Relaxed structures: Sc2Ge3Te6

In Sc2Ge3Te6, one Te atom in 18 (site 3 of 6) was replaced by As or Se. All runs used one cell of 33 atoms, in which the atoms and the lattice relaxed.

Sc2Ge3Te6 (Cm), relaxed in r2SCAN+rVV10:
{"group": "Cm", "cell": {"a": 7.056, "b": 4.074, "c": 22.05, "beta": 96.13}, "sites": [["Ge", "2a", 0.0459, 0.5, 0.6382], ["Ge", "2a", 0.2285, 0.5, 0.1851], ["Ge", "2a", 0.4534, 0, 0.36], ["Sc", "2a", 0.276, 0, 0.8282], ["Sc", "2a", 0.499, 0.5, 0.997], ["Te", "2a", 0.0844, 0, 0.2527], ["Te", "2a", 0.1376, 0.5, 0.9129], ["Te", "2a", 0.1903, 0, 0.5714], ["Te", "2a", 0.3088, 0.5, 0.4259], ["Te", "2a", 0.357, 0, 0.0709], ["Te", "2a", 0.4182, 0.5, 0.7548]]}

Sc2Ge3Te6 (started in Cm), relaxed in rVV10 (doubtful: it relaxed to a cell whose proportions differ from the given one's by over 8%):
{"group": "R3m", "cell": {"a": 4.153, "c": 66.24}, "sites": [["Ge", "3a", 0, 0, 0.2719], ["Ge", "3a", 0, 0, 0.4543], ["Ge", "3a", 0, 0, 0.5452], ["Sc", "3a", 0, 0, 0.0013], ["Sc", "3a", 0, 0, 0.7242], ["Te", "3a", 0, 0, 0.0818], ["Te", "3a", 0, 0, 0.1896], ["Te", "3a", 0, 0, 0.3627], ["Te", "3a", 0, 0, 0.6435], ["Te", "3a", 0, 0, 0.8102], ["Te", "3a", 0, 0, 0.9157]]}

As substituting for Te (site 3 of 6) in Sc2Ge3Te6 (Cm), 1 in 18, relaxed in r2SCAN+rVV10:
33
Lattice="-6.1061 -3.5253 -0.0003 -6.1061 3.5254 -0.0006 2.0339 -1.1743 -21.7331" pbc="T T T"
Sc -1.911 -1.247 -21.644
Sc -6.108 -1.029 -21.645
Sc -4.198 2.279 -21.645
As -6.108 1.176 -20.266
Te -4.072 -2.349 -20.136
Te -2.037 1.176 -20.136
Ge -8.11 0.02 -17.796
Ge -4.105 0.02 -17.796
Ge -0.001 -0.037 -17.796
Te -10.162 -1.164 -16.295
Te -6.108 -1.194 -16.295
Te -2.054 -1.165 -16.294
Ge -4.072 -2.35 -13.96
Ge -6.107 1.176 -13.968
Ge -2.036 1.176 -13.96
Te -8.141 0.002 -12.511
Te -4.074 0.002 -12.511
Te -0.001 -0.002 -12.511
Te -6.106 -1.175 -9.347
Te -2.035 -1.175 -9.345
Te -4.071 2.35 -9.347
Ge -4.071 -2.35 -7.883
Ge -6.106 1.175 -7.882
Ge -2.036 1.176 -7.883
Te -8.141 0.008 -5.31
Te -4.063 -0.004 -5.309
Te -0.007 -0.004 -5.309
Sc -6.106 -1.175 -3.707
Sc -2.035 -1.175 -3.682
Sc -4.071 2.35 -3.707
Te -4.097 -2.365 -1.844
Te -8.142 -2.32 -1.844
Te -6.08 1.16 -1.844

As substituting for Te (site 3 of 6) in Sc2Ge3Te6 (Cm), 1 in 18, relaxed in rVV10 (doubtful: it relaxed to a cell whose proportions differ from the given one's by over 8%):
33
Lattice="-6.2229 -3.5929 -0.0006 -6.2227 3.5927 -0.0011 2.0713 -1.1959 -21.9252" pbc="T T T"
Sc -1.94 -1.275 -21.864
Sc -6.226 -1.038 -21.865
Sc -4.288 2.318 -21.865
As -6.226 1.199 -20.483
Te -4.152 -2.393 -20.373
Te -2.077 1.199 -20.373
Ge -8.268 0.02 -17.961
Ge -4.184 0.02 -17.961
Ge -0.003 -0.036 -17.96
Te -10.359 -1.187 -16.431
Te -6.226 -1.214 -16.43
Te -2.093 -1.187 -16.43
Ge -4.151 -2.394 -13.99
Ge -6.225 1.199 -13.999
Ge -2.076 1.199 -13.99
Te -8.297 0.003 -12.511
Te -4.153 0.003 -12.51
Te -0.003 -0.001 -12.51
Te -6.224 -1.197 -9.469
Te -2.074 -1.198 -9.467
Te -4.149 2.396 -9.469
Ge -4.15 -2.395 -7.976
Ge -6.223 1.198 -7.976
Ge -2.075 1.198 -7.976
Te -8.297 0.007 -5.367
Te -4.142 -0.004 -5.365
Te -0.006 -0.004 -5.366
Sc -6.223 -1.198 -3.764
Sc -4.148 2.395 -3.764
Sc -2.074 -1.198 -3.74
Te -8.297 -2.367 -1.892
Te -4.173 -2.409 -1.891
Te -6.198 1.183 -1.892

Se substituting for Te (site 3 of 6) in Sc2Ge3Te6 (Cm), 1 in 18, relaxed in r2SCAN+rVV10:
33
Lattice="-6.0898 -3.5163 0.0002 -6.0895 3.5158 0.0004 2.031 -1.1726 -22.0065" pbc="T T T"
Se -6.088 1.171 -20.696
Te -4.059 -2.345 -20.446
Te -2.029 1.171 -20.446
Ge -8.112 0.002 -17.945
Ge -4.064 0.003 -17.945
Ge 0.002 -0.008 -17.945
Te -10.134 -1.165 -16.456
Te -6.088 -1.189 -16.456
Te -2.042 -1.165 -16.456
Ge -4.059 -2.345 -14.088
Ge -6.088 1.171 -14.083
Ge -2.028 1.171 -14.088
Te -8.116 0 -12.638
Te -4.06 0 -12.638
Te 0.001 -0.003 -12.638
Te -6.09 -1.171 -9.424
Te -2.03 -1.172 -9.423
Te -4.061 2.344 -9.424
Ge -4.061 -2.344 -7.956
Ge -6.09 1.172 -7.954
Ge -2.03 1.173 -7.956
Te -8.12 0.01 -5.378
Te -4.051 -0.005 -5.378
Te -0.009 -0.005 -5.378
Sc -6.09 -1.172 -3.773
Sc -4.06 2.344 -3.773
Sc -2.03 -1.172 -3.743
Te -4.082 -2.357 -1.894
Te -8.12 -2.319 -1.894
Te -6.068 1.159 -1.894
Sc -3.999 -0.035 -0.026
Sc -0.061 -0.035 -0.026
Sc -8.12 0.07 -0.026

Se substituting for Te (site 3 of 6) in Sc2Ge3Te6 (Cm), 1 in 18, relaxed in rVV10 (doubtful: it relaxed to a cell whose proportions differ from the given one's by over 8%):
33
Lattice="-6.2124 -3.5869 0.0001 -6.2123 3.5867 0.0002 2.0713 -1.1959 -22.0922" pbc="T T T"
Se -6.212 1.195 -20.778
Te -4.141 -2.391 -20.555
Te -2.07 1.195 -20.555
Ge -8.274 0.004 -18.055
Ge -4.149 0.004 -18.055
Ge 0.001 -0.01 -18.055
Te -10.341 -1.189 -16.537
Te -6.212 -1.21 -16.537
Te -2.082 -1.189 -16.537
Ge -4.141 -2.392 -14.054
Ge -6.212 1.195 -14.051
Ge -2.07 1.195 -14.054
Te -8.28 0.001 -12.574
Te -4.143 0.001 -12.574
Te 0.001 -0.003 -12.574
Te -6.212 -1.195 -9.513
Te -2.07 -1.196 -9.512
Te -4.142 2.391 -9.513
Ge -4.142 -2.392 -8.018
Ge -6.212 1.195 -8.016
Ge -2.071 1.196 -8.018
Te -8.283 0.01 -5.405
Te -4.133 -0.005 -5.406
Te -0.009 -0.005 -5.406
Sc -6.212 -1.196 -3.8
Sc -2.071 -1.196 -3.767
Sc -4.142 2.391 -3.8
Te -8.283 -2.364 -1.914
Te -4.165 -2.405 -1.914
Te -6.189 1.182 -1.914
Sc -4.072 -0.04 -0.04
Sc -0.07 -0.04 -0.04
Sc -8.283 0.081 -0.039
